Relaxed structures: Sc2TeS

Biaxial strain was applied to Sc2TeS in the (10-10) plane. Positive strain is tensile. Indices refer to the conventional cell of the ordered crystal (R3m). The atoms and the rest of the lattice relaxed, so that the only stress is the imposed one.

Sc2TeS (R3m), relaxed in r2SCAN (VASP):
{"group": "R3m", "cell": {"a": 3.814, "c": 20.202}, "sites": [["S", "3a", 0, 0, 0.6013], ["Sc", "3a", 0, 0, 0.0001], ["Sc", "3a", 0, 0, 0.1968], ["Te", "3a", 0, 0, 0.4306]]}

Sc2TeS (R3m), relaxed in PBEsol (VASP):
{"group": "R3m", "cell": {"a": 3.753, "c": 20.0}, "sites": [["S", "3a", 0, 0, 0.6006], ["Sc", "3a", 0, 0, 0], ["Sc", "3a", 0, 0, 0.1972], ["Te", "3a", 0, 0, 0.431]]}

Sc2TeS (R3m), -1% biaxial strain in the (10-10) plane, relaxed in r2SCAN (VASP):
{"group": "Cm", "cell": {"a": 6.653, "b": 3.776, "c": 7.03, "beta": 108.54}, "sites": [["S", "2a", 0.398, 0, 0.1959], ["Sc", "2a", 0.0005, 0, 0.0001], ["Sc", "2a", 0.3021, 0.5, 0.4094], ["Te", "2a", 0.0706, 0.5, 0.7082]]}

Sc2TeS (R3m), -1% biaxial strain in the (10-10) plane, relaxed in PBEsol (VASP):
{"group": "Cm", "cell": {"a": 6.549, "b": 3.715, "c": 6.958, "beta": 108.46}, "sites": [["S", "2a", 0.1014, 0.5, 0.8021], ["Sc", "2a", 0.1984, 0, 0.5916], ["Sc", "2a", 0.4994, 0.5, 0.9997], ["Te", "2a", 0.4296, 0, 0.293]]}

Sc2TeS (R3m), +1% biaxial strain in the (10-10) plane, relaxed in r2SCAN (VASP):
{"group": "Cm", "cell": {"a": 6.562, "b": 3.853, "c": 7.138, "beta": 107.71}, "sites": [["S", "2a", 0.3994, 0, 0.1963], ["Sc", "2a", 0.3041, 0.5, 0.4096], ["Sc", "2a", 0.4994, 0.5, 0.9994], ["Te", "2a", 0.0684, 0.5, 0.7083]]}

Sc2TeS (R3m), +1% biaxial strain in the (10-10) plane, relaxed in PBEsol (VASP):
{"group": "Cm", "cell": {"a": 6.453, "b": 3.79, "c": 7.063, "beta": 107.57}, "sites": [["S", "2a", 0.4001, 0, 0.1984], ["Sc", "2a", 0.3039, 0.5, 0.4085], ["Sc", "2a", 0.4994, 0.5, 0.9997], ["Te", "2a", 0.0678, 0.5, 0.707]]}

Sc2TeS (R3m), +2% biaxial strain in the (10-10) plane, relaxed in r2SCAN (VASP):
{"group": "Cm", "cell": {"a": 6.52, "b": 3.891, "c": 7.194, "beta": 107.33}, "sites": [["S", "2a", 0.4, 0, 0.1965], ["Sc", "2a", 0.3049, 0.5, 0.4096], ["Sc", "2a", 0.4989, 0.5, 0.999], ["Te", "2a", 0.0675, 0.5, 0.7085]]}

Sc2TeS (R3m), +2% biaxial strain in the (10-10) plane, relaxed in PBEsol (VASP):
{"group": "Cm", "cell": {"a": 6.409, "b": 3.828, "c": 7.117, "beta": 107.15}, "sites": [["S", "2a", 0.4007, 0, 0.1986], ["Sc", "2a", 0.3049, 0.5, 0.4086], ["Sc", "2a", 0.4989, 0.5, 0.9994], ["Te", "2a", 0.0666, 0.5, 0.707]]}

Sc2TeS (R3m), +2% biaxial strain in the (10-10) plane, other dimensions held, relaxed in r2SCAN (VASP):
{"group": "Cm", "cell": {"a": 6.607, "b": 3.891, "c": 7.212, "beta": 107.78}, "sites": [["S", "2a", 0.3995, 0, 0.196], ["Sc", "2a", 0.3041, 0.5, 0.4094], ["Sc", "2a", 0.4994, 0.5, 0.9996], ["Te", "2a", 0.0683, 0.5, 0.7086]]}

Sc2TeS (R3m), +2% biaxial strain in the (10-10) plane, other dimensions held, relaxed in PBEsol (VASP):
{"group": "Cm", "cell": {"a": 6.499, "b": 3.828, "c": 7.137, "beta": 107.67}, "sites": [["S", "2a", 0.4002, 0, 0.1983], ["Sc", "2a", 0.304, 0.5, 0.4082], ["Sc", "2a", 0.4995, 0.5, 0], ["Te", "2a", 0.0676, 0.5, 0.7071]]}
